Relaxed structures: W3MoSe8

Biaxial strain was applied to W3MoSe8 in the (010) plane. Positive strain is tensile. Indices refer to the conventional cell of the ordered crystal (Imm2). On the hexagonal axes of the simpler crystal in which Mo and W aren't told apart, (010) is of the type {0001}. The atoms and the rest of the lattice relaxed, so that the only stress is the imposed one.

W3MoSe8 (Imm2), -0.75% biaxial strain in the (010) plane, relaxed in PBE+D3(BJ) (VASP):
{"group": "Imm2", "cell": {"a": 3.256, "b": 25.616, "c": 5.64}, "sites": [["Mo", "2b", 0, 0.5, 0.6676], ["Se", "4d", 0, 0.066, 0.333], ["Se", "4d", 0, 0.1838, 0.6665], ["Se", "4d", 0, 0.3162, 0.6666], ["Se", "4d", 0, 0.4341, 0.3339], ["W", "2a", 0, 0, 0.6658], ["W", "4d", 0, 0.25, 0.3333]]}

W3MoSe8 (Imm2), -1.5% biaxial strain in the (010) plane, relaxed in PBE+D3(BJ) (VASP):
{"group": "Imm2", "cell": {"a": 3.231, "b": 25.695, "c": 5.597}, "sites": [["Mo", "2b", 0, 0.5, 0.3324], ["Se", "4d", 0, 0.0661, 0.6671], ["Se", "4d", 0, 0.1836, 0.3335], ["Se", "4d", 0, 0.3164, 0.3334], ["Se", "4d", 0, 0.4339, 0.666], ["W", "2a", 0, 0, 0.3342], ["W", "4d", 0, 0.25, 0.6667]]}

W3MoSe8 (Imm2), -2.25% biaxial strain in the (010) plane, relaxed in PBE+D3(BJ) (VASP):
{"group": "Imm2", "cell": {"a": 3.207, "b": 25.771, "c": 5.554}, "sites": [["Mo", "2b", 0, 0.5, 0.3325], ["Se", "4d", 0, 0.0663, 0.6672], ["Se", "4d", 0, 0.1834, 0.3335], ["Se", "4d", 0, 0.3165, 0.3334], ["Se", "4d", 0, 0.4337, 0.6659], ["W", "2a", 0, 0, 0.3342], ["W", "4d", 0, 0.25, 0.6667]]}

W3MoSe8 (Imm2), -2.25% biaxial strain in the (010) plane, other dimensions held, relaxed in PBE+D3(BJ) (VASP):
{"group": "Imm2", "cell": {"a": 3.207, "b": 25.539, "c": 5.554}, "sites": [["Mo", "2b", 0, 0.5, 0.3324], ["Se", "4d", 0, 0.0668, 0.6672], ["Se", "4d", 0, 0.1829, 0.3335], ["Se", "4d", 0, 0.3171, 0.3334], ["Se", "4d", 0, 0.4332, 0.6659], ["W", "2a", 0, 0, 0.3341], ["W", "4d", 0, 0.25, 0.6668]]}
